Tetragonal Na3BrI2 from first principles

This crystal was built from Cs3BrI2 (P4/mmm; itself made from CsI by substitution) by replacing Cs by Na.

We optimised the atoms and lattice with plane-wave PBEsol in VASP, keeping the symmetry. We then ran the hybrid HSE06@PBE (GPAW) on the result. For comparison we relaxed it with the machine-learned potential PET-OMAD-S.

Computing times, on virtual CPUs of a shared server
Method | k-points | One run
PBEsol (VASP) | 7×7×2 | not given
r2SCAN (GPAW) | 7×7×2 | 2.8 min on 2 CPUs
HSE06@PBE (GPAW) | 4×4×1 | 29 s on 2 CPUs
PET-OMAD-S | n/a | under 1 s on 1 CPU
One run is the wall time to compute the 6-atom cell from scratch, at fixed geometry with those k-points, plus any analysis of its bands, orbitals and charges, which differs between methods.

A machine-learned potential finds that this structure, once disturbed, distorts and gains at least 145 meV per atom. Spin-orbit coupling is left out of the properties listed below, though the crystal holds I. The formation energy's elemental references include the Br2 molecule and the I2 molecule.

Property | Method and value
Band gap (eV) | PBEsol gives 2.05, HSE06@PBE gives 2.97
Formation energy (eV/atom) | PBEsol gives −1.352, PET-OMAD-S gives −1.327
Volume per atom (Å³) | PBEsol gives 29.42, PET-OMAD-S gives 29.55
Harmonic-mean electron mass (m_e) | PBEsol gives 0.261
Harmonic-mean hole mass (m_e) | PBEsol gives 0.68
Mean electronic permittivity | PBEsol gives 3.68

In PBEsol the gap is indirect; the valence edge is mainly I p; the conduction edge is mainly Na s and I s.

At 0 K, PBEsol finds it unstable, with imaginary vibration at the zone centre (down to 40i cm⁻¹).

data_Na3BrI2
_symmetry_space_group_name_H-M 'P4/mmm'
_symmetry_Int_Tables_number 123
_cell_length_a 3.893
_cell_length_b 3.893
_cell_length_c 11.645
_cell_angle_alpha 90
_cell_angle_beta 90
_cell_angle_gamma 90
loop_
_atom_site_label
_atom_site_fract_x
_atom_site_fract_y
_atom_site_fract_z
Br1 0.5 0.5 0
I1 0.5 0.5 0.3284
Na1 0 0 0.1573
Na2 0 0 0.5